Relaxed structures: WO3

In WO3, one W atom in 8 was replaced by Mg, Sc or Ru. All runs used one cell of 32 atoms, in which the atoms and the lattice relaxed.

Mg substituting for W in WO3 (P-421m), 1 in 8, spin-polarized, relaxed in r2SCAN:
32
Lattice="0.0552 -0.0552 7.8344 7.6329 -0.0736 3.9709 -0.0184 7.5777 3.8636" pbc="T T T"
W 1.754 2.026 3.646
O -0.006 5.644 3.896
O 1.884 3.814 3.964
O 1.996 0.088 4.065
O 3.692 1.783 4.065
W 2.005 5.81 4.142
W 5.848 1.756 4.163
O 2.098 1.681 5.658
O 5.84 1.807 5.922
O 1.937 5.856 5.912
W 5.779 5.56 7.609
O 3.905 1.897 7.738
O 1.897 3.82 7.659
Mg 1.939 1.841 7.753
O 3.862 5.629 7.839
O 0.027 5.728 7.787
O 5.71 7.477 7.839
O 7.598 1.822 7.935
O 5.769 3.712 7.867
W 2.005 5.51 8.026
W 5.603 1.701 8.113
O 1.921 1.859 9.753
O 1.955 5.517 9.785
O 5.758 5.581 9.788
O 5.557 1.769 9.883
W 5.843 5.496 11.533
O 7.592 1.809 11.63
O 1.864 7.453 11.602
O 5.685 3.679 11.758
O 3.876 5.632 11.773
O 5.707 7.463 11.773
O 5.798 5.541 13.692

Sc substituting for W in WO3 (P-421m), 1 in 8, spin-polarized, relaxed in r2SCAN:
32
Lattice="-0.0525 0.0525 7.5846 7.7489 -0.0039 3.7408 -0.0564 7.8014 3.8438" pbc="T T T"
O 1.935 1.938 1.985
W 2.081 1.792 3.747
O 0.015 2.069 3.864
O 1.804 3.858 3.864
O 3.853 1.98 3.992
O 1.514 2.358 5.499
O 5.923 1.984 5.702
O 5.752 5.866 5.721
O 1.852 5.997 5.727
O 3.872 1.978 7.385
W 5.613 1.825 7.486
W 5.916 5.702 7.53
W 2.047 5.796 7.538
O 5.804 0.051 7.597
Sc 1.827 2.046 7.556
O 5.777 3.928 7.619
O 1.879 4.058 7.577
O 7.69 5.841 7.619
O 3.821 5.912 7.616
O 5.706 7.797 7.616
O 1.836 7.821 7.836
O 5.625 2.017 9.468
O 1.832 5.751 9.546
O 5.701 5.916 9.508
O 1.839 7.801 11.229
W 5.825 1.822 11.278
O 7.564 1.99 11.318
W 5.894 5.724 11.318
W 1.991 6.061 11.33
O 5.726 3.961 11.389
O 3.765 5.87 11.441
O 7.657 5.892 11.389

Sc substituting for W in WO3 (P-421m), 1 in 8, spin-polarized, relaxed in PBEsol:
32
Lattice="-0.0135 0.0135 7.7566 7.6656 0.0096 3.8648 -0.0038 7.6791 3.8918" pbc="T T T"
O 1.801 2.036 2.132
W 1.93 1.907 3.914
O 0.01 5.739 3.889
O 1.877 0.051 4.029
O 3.787 1.961 4.029
O 1.877 3.879 4.031
O 5.789 1.894 5.817
O 1.731 2.107 5.826
O 1.943 5.865 5.828
W 5.668 1.794 7.605
W 5.873 5.64 7.587
W 2.05 5.758 7.615
O 3.896 1.969 7.729
O 5.765 3.837 7.754
O 1.881 3.997 7.763
O -0.002 5.8 7.763
O 3.863 5.817 7.759
O 5.696 7.649 7.759
Sc 1.866 1.971 7.875
O 7.624 1.97 7.896
O 5.639 1.904 9.693
O 1.94 5.727 9.709
O 5.763 5.749 9.682
W 5.746 1.797 11.48
W 5.868 5.644 11.463
W 2.04 5.848 11.497
O 7.506 1.966 11.628
O 5.703 3.849 11.628
O 3.856 5.772 11.646
O 1.865 7.621 11.621
O 5.741 7.656 11.646
O 5.762 5.751 13.565

Sc substituting for W in WO3 (P-421m), 1 in 8, spin-polarized, relaxed in HSE06:
32
Lattice="-0.0468 0.0468 7.4731 7.8182 -0.0694 3.6925 -0.1162 7.8651 3.7806" pbc="T T T"
O 1.969 1.906 1.91
O 5.83 -0.011 3.735
W 2.166 1.708 3.659
W 5.968 1.739 3.722
O 0.1 2.211 3.737
O 1.663 3.775 3.737
O 3.921 1.936 3.865
O 1.599 2.276 5.358
O 5.98 2.016 5.63
O 5.696 5.927 5.636
O 1.772 5.955 5.634
O 3.913 1.919 7.299
W 5.628 1.799 7.448
Sc 1.845 2.029 7.379
O 5.877 0.056 7.48
O 1.854 4.046 7.454
O 5.768 3.954 7.501
W 5.919 5.705 7.492
W 2.019 5.772 7.503
O 3.769 5.909 7.516
O 7.669 5.856 7.501
O 1.822 7.818 7.645
O 5.737 2.033 9.327
O 1.742 5.759 9.411
O 5.668 5.955 9.373
O 7.646 1.951 11.147
O 1.84 7.827 11.08
O 5.752 3.976 11.232
W 5.906 5.717 11.228
O 7.648 5.871 11.232
W 1.96 6.111 11.229
O 3.702 5.862 11.261

Ru substituting for W in WO3 (P-421m), 1 in 8, spin-polarized, relaxed in r2SCAN:
32
Lattice="-0.0026 0.0026 7.8183 7.5321 0.0127 3.9066 0.01 7.5348 3.9118" pbc="T T T"
W 1.766 2.006 3.659
O 1.895 3.797 3.929
O 0.049 5.633 3.88
O 1.896 0.043 3.952
O 3.73 1.877 3.952
W 5.544 1.77 4.141
W 2.009 5.793 4.145
O 1.847 1.925 5.894
O 5.632 1.851 5.897
O 1.931 5.716 5.902
Ru 1.773 1.999 7.623
W 5.781 5.536 7.561
O 1.854 0.049 7.822
O 3.724 1.918 7.822
O 7.508 1.89 7.836
O 5.671 3.736 7.786
O 1.879 3.806 7.801
O 0.042 5.654 7.79
O 3.814 5.657 7.825
O 5.66 7.503 7.825
W 5.512 1.776 8.052
W 2.013 5.764 8.053
O 1.817 1.956 9.731
O 5.696 5.621 9.72
O 5.589 1.854 9.809
O 1.932 5.675 9.809
W 5.775 5.542 11.47
O 7.498 1.906 11.707
O 5.65 3.743 11.697
O 3.805 5.673 11.734
O 5.644 7.512 11.734
O 5.695 5.622 13.63

Ru substituting for W in WO3 (P-421m), 1 in 8, spin-polarized, relaxed in PBEsol (doubtful):
32
Lattice="-0.0015 0.0015 7.7918 7.5116 0.0014 3.8944 -0.0001 7.5131 3.8974" pbc="T T T"
W 1.838 1.919 3.663
O 1.883 0.018 3.931
O 3.738 1.874 3.931
O 1.882 3.767 3.926
O 0.018 5.631 3.874
W 5.607 1.832 4.12
W 1.925 5.691 4.121
O 1.859 1.897 5.871
O 5.632 1.864 5.89
O 1.892 5.673 5.891
W 5.682 5.588 7.535
Ru 1.841 1.915 7.614
O 1.867 0.036 7.792
O 3.72 1.89 7.792
O 7.501 1.875 7.82
O 5.637 3.74 7.768
O 1.868 3.761 7.788
O 0.013 5.638 7.77
O 3.772 5.63 7.783
O 5.639 7.497 7.783
W 5.577 1.833 8.015
W 1.925 5.662 8.017
O 1.852 1.904 9.693
O 5.647 5.622 9.673
O 5.595 1.866 9.785
O 1.892 5.638 9.787
W 5.681 5.589 11.431
O 7.507 1.89 11.683
O 5.63 3.744 11.664
O 3.768 5.645 11.68
O 5.625 7.502 11.68
O 5.647 5.623 13.568
